Relaxed structures: Hf3FePt12

One point defect at a time was put into Hf3FePt12: Fe-on-Hf antisite (site 1 of 2); Hf vacancy (site 2 of 2). The perfect cell has 32 atoms. Its lattice was held, and the atoms relaxed.

A neutral Fe-on-Hf antisite (site 1 of 2) in Hf3FePt12 (P4/mmm), 32-atom cell, spin-polarized, relaxed in r2SCAN:
{"group": "I4/mmm", "cell": {"a": 5.634, "c": 31.751}, "sites": [["Fe", "2a", 0, 0, 0], ["Fe", "4e", 0, 0, 0.2498], ["Hf", "2b", 0, 0, 0.5], ["Hf", "4e", 0, 0, 0.1272], ["Hf", "4e", 0, 0, 0.3744], ["Pt", "4c", 0, 0.5, 0], ["Pt", "4d", 0, 0.5, 0.25], ["Pt", "8g", 0, 0.5, 0.1258], ["Pt", "16m", 0.2483, 0.2483, 0.0624], ["Pt", "16m", 0.2496, 0.2496, 0.3105]]}

A neutral Fe-on-Hf antisite (site 1 of 2) in Hf3FePt12 (P4/mmm), 32-atom cell, spin-polarized, relaxed in PBEsol:
{"group": "I4/mmm", "cell": {"a": 5.602, "c": 31.567}, "sites": [["Fe", "2a", 0, 0, 0], ["Fe", "4e", 0, 0, 0.2498], ["Hf", "2b", 0, 0, 0.5], ["Hf", "4e", 0, 0, 0.1272], ["Hf", "4e", 0, 0, 0.3743], ["Pt", "4c", 0, 0.5, 0], ["Pt", "4d", 0, 0.5, 0.25], ["Pt", "8g", 0, 0.5, 0.1259], ["Pt", "16m", 0.248, 0.248, 0.0623], ["Pt", "16m", 0.2496, 0.2496, 0.3103]]}

A neutral Hf vacancy (site 2 of 2) in Hf3FePt12 (P4/mmm), 32-atom cell, spin-polarized, relaxed in r2SCAN:
{"group": "I4mm", "cell": {"a": 5.634, "c": 31.751}, "sites": [["Fe", "2a", 0, 0, 0.2479], ["Fe", "2a", 0, 0, 0.744], ["Hf", "2a", 0, 0, 0.0013], ["Hf", "2a", 0, 0, 0.3718], ["Hf", "2a", 0, 0, 0.5051], ["Hf", "2a", 0, 0, 0.6273], ["Hf", "2a", 0, 0, 0.8727], ["Pt", "4b", 0, 0.5, 0.0008], ["Pt", "4b", 0, 0.5, 0.1268], ["Pt", "4b", 0, 0.5, 0.2489], ["Pt", "4b", 0, 0.5, 0.3736], ["Pt", "8c", 0.2471, 0.2471, 0.0652], ["Pt", "8c", 0.2473, 0.2473, 0.1884], ["Pt", "8c", 0.2492, 0.2492, 0.4374], ["Pt", "8c", 0.2496, 0.2496, 0.8094]]}

A neutral Hf vacancy (site 2 of 2) in Hf3FePt12 (P4/mmm), 32-atom cell, spin-polarized, relaxed in PBEsol:
{"group": "I4mm", "cell": {"a": 5.602, "c": 31.567}, "sites": [["Fe", "2a", 0, 0, 0.2479], ["Fe", "2a", 0, 0, 0.7446], ["Hf", "2a", 0, 0, 0.0014], ["Hf", "2a", 0, 0, 0.3719], ["Hf", "2a", 0, 0, 0.5049], ["Hf", "2a", 0, 0, 0.6273], ["Hf", "2a", 0, 0, 0.8726], ["Pt", "4b", 0, 0.5, 0.0009], ["Pt", "4b", 0, 0.5, 0.1269], ["Pt", "4b", 0, 0.5, 0.2488], ["Pt", "4b", 0, 0.5, 0.3735], ["Pt", "8c", 0.247, 0.247, 0.0653], ["Pt", "8c", 0.2471, 0.2471, 0.1885], ["Pt", "8c", 0.2493, 0.2493, 0.4373], ["Pt", "8c", 0.2496, 0.2496, 0.8092]]}
